Relaxed structures: Ba2PbZr3O9

Hydrostatic pressure was applied to Ba2PbZr3O9. The atoms and the lattice relaxed at each pressure.

Ba2PbZr3O9 (P4/mmm), at 2.5 GPa, relaxed in PBEsol:
{"group": "P4/mmm", "cell": {"a": 4.148, "c": 12.438}, "sites": [["Ba", "2h", 0.5, 0.5, 0.1676], ["O", "1b", 0, 0, 0.5], ["O", "2f", 0, 0.5, 0], ["O", "2g", 0, 0, 0.1674], ["O", "4i", 0, 0.5, 0.334], ["Pb", "1d", 0.5, 0.5, 0.5], ["Zr", "1a", 0, 0, 0], ["Zr", "2g", 0, 0, 0.3352]]}

Ba2PbZr3O9 (P4/mmm), at 5 GPa, relaxed in PBEsol:
{"group": "P4/mmm", "cell": {"a": 4.129, "c": 12.381}, "sites": [["Ba", "2h", 0.5, 0.5, 0.1676], ["O", "1b", 0, 0, 0.5], ["O", "2f", 0, 0.5, 0], ["O", "2g", 0, 0, 0.1674], ["O", "4i", 0, 0.5, 0.334], ["Pb", "1d", 0.5, 0.5, 0.5], ["Zr", "1a", 0, 0, 0], ["Zr", "2g", 0, 0, 0.3351]]}

Ba2PbZr3O9 (P4/mmm), at 7.5 GPa, relaxed in PBEsol:
{"group": "P4/mmm", "cell": {"a": 4.111, "c": 12.328}, "sites": [["Ba", "2h", 0.5, 0.5, 0.1676], ["O", "1b", 0, 0, 0.5], ["O", "2f", 0, 0.5, 0], ["O", "2g", 0, 0, 0.1674], ["O", "4i", 0, 0.5, 0.334], ["Pb", "1d", 0.5, 0.5, 0.5], ["Zr", "1a", 0, 0, 0], ["Zr", "2g", 0, 0, 0.3351]]}

Ba2PbZr3O9 (P4/mmm), at 10 GPa, relaxed in PBEsol:
{"group": "P4/mmm", "cell": {"a": 4.094, "c": 12.277}, "sites": [["Ba", "2h", 0.5, 0.5, 0.1675], ["O", "1b", 0, 0, 0.5], ["O", "2f", 0, 0.5, 0], ["O", "2g", 0, 0, 0.1674], ["O", "4i", 0, 0.5, 0.334], ["Pb", "1d", 0.5, 0.5, 0.5], ["Zr", "1a", 0, 0, 0], ["Zr", "2g", 0, 0, 0.3351]]}
